Relaxed structures: HfCoNiSi2

In HfCoNiSi2, one Co atom in 5 was replaced by Fe, Ga or Pd. All runs used one cell of 25 atoms, in which the atoms and the lattice relaxed.

Fe substituting for Co in HfCoNiSi2 (I-4m2), 1 in 5, relaxed in PBEsol (VASP):
{"group": "I-4", "cell": {"a": 8.239, "c": 9.646}, "sites": [["Co", "8g", 0.0994, 0.8005, 0.2499], ["Fe", "2d", 0, 0.5, 0.75], ["Hf", "2a", 0, 0, 0], ["Hf", "8g", 0.0995, 0.3008, 0.5016], ["Ni", "2c", 0, 0.5, 0.25], ["Ni", "8g", 0.1003, 0.8002, 0.75], ["Si", "4e", 0, 0, 0.3813], ["Si", "8g", 0.1001, 0.2996, 0.8809], ["Si", "8g", 0.1003, 0.3002, 0.1193]]}

Ga substituting for Co in HfCoNiSi2 (I-4m2), 1 in 5, relaxed in PBEsol (VASP):
{"group": "I-4", "cell": {"a": 8.263, "c": 9.753}, "sites": [["Co", "8g", 0.1003, 0.7995, 0.2537], ["Ga", "2d", 0, 0.5, 0.75], ["Hf", "2a", 0, 0, 0], ["Hf", "8g", 0.0973, 0.3011, 0.4957], ["Ni", "2c", 0, 0.5, 0.25], ["Ni", "8g", 0.0965, 0.795, 0.7471], ["Si", "4e", 0, 0, 0.3811], ["Si", "8g", 0.1, 0.2962, 0.1241], ["Si", "8g", 0.1064, 0.286, 0.8897]]}

Pd substituting for Co in HfCoNiSi2 (I-4m2), 1 in 5, spin-polarized, relaxed in PBEsol (VASP):
{"group": "I-4", "cell": {"a": 8.301, "c": 9.686}, "sites": [["Co", "8g", 0.0993, 0.7989, 0.2522], ["Hf", "2a", 0, 0, 0], ["Hf", "8g", 0.0993, 0.299, 0.4963], ["Ni", "2c", 0, 0.5, 0.25], ["Ni", "8g", 0.1004, 0.8022, 0.7489], ["Pd", "2d", 0, 0.5, 0.75], ["Si", "4e", 0, 0, 0.381], ["Si", "8g", 0.0996, 0.2993, 0.1207], ["Si", "8g", 0.1043, 0.2901, 0.8847]]}
